Computed properties of Pb2BeS2Te (I4mm)

Pb2BeS2Te was built from Pb2CdS2Te (I4mm; itself made from PbS by substitution) by replacing Cd by Sn, then replacing Sn by Zn, then replacing Zn by Be.

Method
VASP relaxed the cell in PBE, with PBE PAW potentials (Be, S, Te, Pb_d), a 450 eV cutoff, Gaussian smearing of 0.1 eV. A copy was also relaxed with the machine-learned potential PET-OMat-S.

Computing times, on virtual CPUs of a shared server
Method | k-points | One run
PBE (VASP) | 9×9×9 | 3.5 min on 1 CPU
r2SCAN (VASP) | 9×9×9 | 7.2 min on 2 CPUs
PET-OMat-S | n/a | under 1 s on 1 CPU
One run is the wall time to compute the 6-atom cell from scratch, at fixed geometry with those k-points, plus any analysis of its bands, orbitals and charges, which differs between methods.

A machine-learned potential finds that this structure, once disturbed, distorts and gains at least 296 meV per atom. The formation energy's elemental references include the S8 molecule.

Structure
data_Pb2BeS2Te
_symmetry_space_group_name_H-M 'I4mm'
_symmetry_Int_Tables_number 107
_cell_length_a 3.996
_cell_length_b 3.996
_cell_length_c 21.362
_cell_angle_alpha 90
_cell_angle_beta 90
_cell_angle_gamma 90
loop_
_atom_site_label
_atom_site_fract_x
_atom_site_fract_y
_atom_site_fract_z
S1 0 0 0.1796
S2 0 0 0.7928
Be1 0 0 0.7009
Te1 0 0 0.4725
Pb1 0 0 0.0387
Pb2 0 0 0.3155

Be has 5 S at 1.96 to 2.86 Å.

Properties
Formation energy (eV/atom): PBE gives −0.180, PET-OMat-S gives −0.186
Volume per atom (Å³): PBE gives 28.43, PET-OMat-S gives 28.44

It has no band gap in PBE.

Stability
At 0 K, PET-OMat-S finds it unstable, with imaginary vibration at the zone centre (down to 408i cm⁻¹).